Hexagonal Pt6SnGeSi from first principles

This crystal was derived from Pt6Ge2Si (P-6; itself made from Pt2Ge by substitution) by replacing 50% of the Ge by Sn in an ordered pattern.

Structure relaxed by r2SCAN in the program VASP. Relaxed separately: PBE (VASP) and the machine-learned potential PET-OMAD-S.

Computing times, on virtual CPUs of a shared server
Method | k-points | One run
r2SCAN (VASP) | 6×6×9 | not given
r2SCAN (GPAW) | 6×6×9 | 2.3 min on 8 CPUs
PBE (VASP) | 6×6×9 | not given
PET-OMAD-S | n/a | under 1 s on 1 CPU
One run is the wall time to compute the 9-atom cell from scratch, at fixed geometry with those k-points, plus any analysis of its bands, orbitals and charges, which differs between methods.

The density of states is a broadened average over interpolated bands, and can be 20% or more from the value at the Fermi level itself.

Property | Method and value
Formation energy (eV/atom) | r2SCAN gives −0.448, PBE gives −0.422, PET-OMAD-S gives −0.454
Volume per atom (Å³) | r2SCAN gives 15.90, PBE gives 16.25, PET-OMAD-S gives 15.59
Bulk modulus (GPa) | PET-OMAD-S gives 199
Density of states within 0.4 eV of E_F (states/eV per atom) | r2SCAN gives 0.18, PBE gives 0.21

It has no band gap in r2SCAN, and the states at the Fermi level are mainly Pt d.

At 0 K, PET-OMAD-S finds no imaginary vibration in a supercell of 72 atoms.

The crystal is hexagonal, P-6 (No. 174), with a = 6.725 Å, c = 3.653 Å. Its sites are Si 1e (2/3, 1/3, 0); Sn 1c (1/3, 2/3, 0); Ge 1b (0, 0, 1/2); Pt 3k (0.6149, 0.0336, 1/2), 3j (0.2749, 0.0213, 0).